Relaxed structures: WO3

One point defect at a time was put into WO3: O vacancy; W vacancy; Li interstitial. The perfect cell has 32 atoms. Its lattice was held, and the atoms relaxed.

A neutral Li interstitial in WO3 (Pm-3m), 32-atom cell, spin-polarized, relaxed in PBEsol (VASP):
{"group": "Pm-3m", "cell": {"a": 7.616}, "sites": [["Li", "1a", 0, 0, 0], ["O", "12i", 0, 0.247, 0.247], ["O", "12j", 0.2497, 0.2497, 0.5], ["W", "8g", 0.2509, 0.2509, 0.2509]]}
